Relaxed structures: Ti5Ru3

In Ti5Ru3, every Ti atom was replaced by V or Hf. Each began in the structure of Ti5Ru3, and the atoms and the lattice relaxed within its symmetry.

Ti5Ru3 (P4/mmm), relaxed in r2SCAN-L (VASP):
{"group": "P4/mmm", "cell": {"a": 3.082, "c": 12.712}, "sites": [["Ru", "1b", 0, 0, 0.5], ["Ru", "2h", 0.5, 0.5, 0.1216], ["Ti", "1a", 0, 0, 0], ["Ti", "2g", 0, 0, 0.24], ["Ti", "2h", 0.5, 0.5, 0.3806]]}

Ti5Ru3 (P4/mmm), relaxed in HISS (our DFT code):
{"group": "P4/mmm", "cell": {"a": 3.051, "c": 12.655}, "sites": [["Ru", "1b", 0, 0, 0.5], ["Ru", "2h", 0.5, 0.5, 0.1201], ["Ti", "1a", 0, 0, 0], ["Ti", "2g", 0, 0, 0.2384], ["Ti", "2h", 0.5, 0.5, 0.3816]]}

Ti5Ru3 (P4/mmm), relaxed in HSE06 (our DFT code):
{"group": "P4/mmm", "cell": {"a": 3.058, "c": 12.664}, "sites": [["Ru", "1b", 0, 0, 0.5], ["Ru", "2h", 0.5, 0.5, 0.1205], ["Ti", "1a", 0, 0, 0], ["Ti", "2g", 0, 0, 0.2391], ["Ti", "2h", 0.5, 0.5, 0.3812]]}

V5Ru3 (P4/mmm), relaxed in PBEsol (our DFT code):
{"group": "P4/mmm", "cell": {"a": 2.946, "c": 11.984}, "sites": [["Ru", "1b", 0, 0, 0.5], ["Ru", "2h", 0.5, 0.5, 0.1279], ["V", "1a", 0, 0, 0], ["V", "2g", 0, 0, 0.2535], ["V", "2h", 0.5, 0.5, 0.3734]]}

V5Ru3 (P4/mmm), relaxed in r2SCAN-L (VASP):
{"group": "P4/mmm", "cell": {"a": 2.975, "c": 12.113}, "sites": [["Ru", "1b", 0, 0, 0.5], ["Ru", "2h", 0.5, 0.5, 0.127], ["V", "1a", 0, 0, 0], ["V", "2g", 0, 0, 0.2531], ["V", "2h", 0.5, 0.5, 0.3735]]}

V5Ru3 (P4/mmm), relaxed in HSE06 (our DFT code):
{"group": "P4/mmm", "cell": {"a": 2.949, "c": 11.979}, "sites": [["Ru", "1b", 0, 0, 0.5], ["Ru", "2h", 0.5, 0.5, 0.1244], ["V", "1a", 0, 0, 0], ["V", "2g", 0, 0, 0.2536], ["V", "2h", 0.5, 0.5, 0.3735]]}

Hf5Ru3 (P4/mmm), relaxed in PBEsol (our DFT code):
{"group": "P4/mmm", "cell": {"a": 3.219, "c": 13.576}, "sites": [["Hf", "1a", 0, 0, 0], ["Hf", "2g", 0, 0, 0.2351], ["Hf", "2h", 0.5, 0.5, 0.3827], ["Ru", "1b", 0, 0, 0.5], ["Ru", "2h", 0.5, 0.5, 0.1175]]}

Hf5Ru3 (P4/mmm), relaxed in r2SCAN-L (VASP):
{"group": "P4/mmm", "cell": {"a": 3.247, "c": 13.747}, "sites": [["Hf", "1a", 0, 0, 0], ["Hf", "2g", 0, 0, 0.2346], ["Hf", "2h", 0.5, 0.5, 0.3829], ["Ru", "1b", 0, 0, 0.5], ["Ru", "2h", 0.5, 0.5, 0.1168]]}

Hf5Ru3 (P4/mmm), relaxed in HISS (our DFT code):
{"group": "P4/mmm", "cell": {"a": 3.236, "c": 13.767}, "sites": [["Hf", "1a", 0, 0, 0], ["Hf", "2g", 0, 0, 0.2336], ["Hf", "2h", 0.5, 0.5, 0.3835], ["Ru", "1b", 0, 0, 0.5], ["Ru", "2h", 0.5, 0.5, 0.1156]]}

Hf5Ru3 (P4/mmm), relaxed in HSE06 (our DFT code):
{"group": "P4/mmm", "cell": {"a": 3.239, "c": 13.775}, "sites": [["Hf", "1a", 0, 0, 0], ["Hf", "2g", 0, 0, 0.2339], ["Hf", "2h", 0.5, 0.5, 0.3833], ["Ru", "1b", 0, 0, 0.5], ["Ru", "2h", 0.5, 0.5, 0.1158]]}

Hf5Ru3 (P4/mmm), held on the lattice of Ti5Ru3, relaxed in r2SCAN (our DFT code):
{"group": "P4/mmm", "cell": {"a": 3.071, "c": 12.673}, "sites": [["Hf", "1a", 0, 0, 0], ["Hf", "2g", 0, 0, 0.2395], ["Hf", "2h", 0.5, 0.5, 0.3808], ["Ru", "1b", 0, 0, 0.5], ["Ru", "2h", 0.5, 0.5, 0.1204]]}

Hf5Ru3 (P4/mmm), held on the lattice of Ti5Ru3, relaxed in PBEsol (our DFT code):
{"group": "P4/mmm", "cell": {"a": 3.05, "c": 12.552}, "sites": [["Hf", "1a", 0, 0, 0], ["Hf", "2g", 0, 0, 0.2403], ["Hf", "2h", 0.5, 0.5, 0.3803], ["Ru", "1b", 0, 0, 0.5], ["Ru", "2h", 0.5, 0.5, 0.1211]]}

Hf5Ru3 (P4/mmm), held on the lattice of Ti5Ru3, relaxed in r2SCAN-L (VASP):
{"group": "P4/mmm", "cell": {"a": 3.082, "c": 12.712}, "sites": [["Hf", "1a", 0, 0, 0], ["Hf", "2g", 0, 0, 0.2392], ["Hf", "2h", 0.5, 0.5, 0.3809], ["Ru", "1b", 0, 0, 0.5], ["Ru", "2h", 0.5, 0.5, 0.1202]]}

Hf5Ru3 (P4/mmm), held on the lattice of Ti5Ru3, relaxed in HSE06 (our DFT code):
{"group": "P4/mmm", "cell": {"a": 3.058, "c": 12.662}, "sites": [["Hf", "1a", 0, 0, 0], ["Hf", "2g", 0, 0, 0.2389], ["Hf", "2h", 0.5, 0.5, 0.3811], ["Ru", "1b", 0, 0, 0.5], ["Ru", "2h", 0.5, 0.5, 0.1197]]}
